Computed properties of BaFe2Sb2 (I4/mmm)

BaFe2Sb2 was built from BaRh2P2 (I4/mmm) by replacing P by Sb, then replacing Rh by Fe.

Structure relaxed by PBEsol in our DFT code. Also run on that structure: the hybrid HSE06 (VASP). Relaxed separately: the machine-learned potential PET-OMat-S.

Computing times, on virtual CPUs of a shared AMD EPYC server
Method | k-points | One run
PBEsol (our DFT code) | 9×9×9 | 63 s on 1 CPU
r2SCAN (our DFT code) | 9×9×9 | 65 s on 1 CPU
TM (VASP) | 9×9×9 | not given
HSE06 (VASP) | 8×8×8 | not given
PET-OMat-S | n/a | under 1 s on 1 CPU
PBEsol+DMFT (w2dynamics) | 8×8×8 | not given
One run is the wall time to compute the 5-atom cell from scratch, at fixed geometry with those k-points, plus any analysis of its bands, orbitals and charges, which differs between methods. HSE06 (VASP) takes its exact exchange from every second k-point along each axis. DMFT's k-points and times are for primitive cells, which can have fewer atoms, and one run covers its bands and all the iterations of its loop.

HSE06 tends to make a metal's bands too wide and its moments too large, so a GGA is often nearer to measurement. The density of states is a broadened average over interpolated bands, and can be 20% or more from the value at the Fermi level itself. Bulk BaFe2Sb2 was computed with parallel spins. At its relaxed geometry under PBEsol, the lower of two antiparallel starts ends about 70 meV per magnetic atom lower, so the moment, gap and stability given are not the ground state's.

Formation energy (eV/atom): PBEsol gives −0.220, PET-OMat-S gives −0.215
Spin moment per atom (μB): PBEsol gives 0.86, HSE06 gives 1.23
Volume per atom (Å³): PBEsol gives 22.69, PET-OMat-S gives 23.65
Bulk modulus (GPa): PET-OMat-S gives 57
Density of states at E_F (states/eV per atom): PBEsol gives 1.22, HSE06 gives 0.36
Highest phonon at Γ (cm⁻¹): PBEsol gives 230, PET-OMat-S gives 242

It has no band gap in PBEsol, and the states at the Fermi level are mainly Fe d. It has none in HSE06 either. The hybrid HSE06 in our DFT code has no result, as it relaxes the crystal to another structure. The hybrid HISS in our DFT code has no result, as it relaxes the crystal to another structure. Dynamical mean-field theory (PBEsol+DMFT in w2dynamics; U = 6.6 eV and J = 0.82 eV on Fe d; a static U of 2 eV on Sb p) describes the paramagnet at 600 K. Such results depend on U and J, and some true Mott insulators stay metals. The paramagnet is a metal whose quasiparticles are damped, so its mass enhancement is rough. It has a mass enhancement of 3.7 and unscreened d moments of up to 1.8 μB.

At 0 K, PBEsol finds it unstable in this magnetic order.

data_BaFe2Sb2
_symmetry_space_group_name_H-M 'I4/mmm'
_symmetry_Int_Tables_number 139
_cell_length_a 4.382
_cell_length_b 4.382
_cell_length_c 11.814
_cell_angle_alpha 90
_cell_angle_beta 90
_cell_angle_gamma 90
loop_
_atom_site_label
_atom_site_fract_x
_atom_site_fract_y
_atom_site_fract_z
Sb1 0 0 0.3596
Fe1 0 0.5 0.25
Ba1 0 0 0